YGaN2 (P-3m1)

This crystal was derived from YScN2 (P-3m1; itself made from ScN by substitution) by replacing Sc by Ga.

How was it computed?
Structure relaxed by PBEsol in the program VASP. Also run on that structure: the hybrid HSE06 (VASP). Relaxed separately: the machine-learned potential PET-OMat-S.

Computing times, on virtual CPUs of a shared server
Method | k-points | One run
PBEsol (VASP) | 9×9×2 | 3.9 min on 1 CPU
HSE06 (VASP) | 5×5×1 | 9.4 min on 4 CPUs
PET-OMat-S | n/a | under 1 s on 1 CPU
One run is the wall time to compute the 12-atom cell from scratch, at fixed geometry with those k-points, plus any analysis of its bands, orbitals and charges, which differs between methods.

A machine-learned potential finds that this structure, once disturbed, distorts and gains at least 109 meV per atom. The HSE06 k-mesh misses a band edge, which was reached by a step of 0.36 eV along the PBEsol bands.

What does the calculation predict?
Method | Band gap (eV) | Formation energy (eV/atom) | Volume per atom (Å³) | Highest TO phonon at Γ (cm⁻¹)
PBEsol | 0.28 | −0.904 | 11.88 | 618
HSE06 | 1.31 | n/a | n/a | n/a
PET-OMat-S | n/a | −0.788 | 12.28 | 609

What is known of its stability?
At 0 K, PBEsol finds it unstable, with imaginary vibration at the zone centre (down to 223i cm⁻¹).

Where are the atoms?
The crystal is trigonal (P-3m1). Its primitive cell in extended XYZ format, in Å:
12
Lattice="3.2476 0 0 -1.6238 2.8125 0 0 0 15.6126" pbc="T T T"
N 0 1.875 14.171
N 0 0 11.336
N 1.624 0.938 8.999
N 0 1.875 6.614
N 0 0 4.277
N 1.624 0.938 1.441
Ga 0 1.875 10.187
Ga 0 0 7.806
Ga 1.624 0.938 5.426
Y 0 0 0
Y 1.624 0.938 12.725
Y 0 1.875 2.888

Y has 6 N at 2.33 to 2.37 Å; Ga has 6 N at 2.20 to 2.22 Å.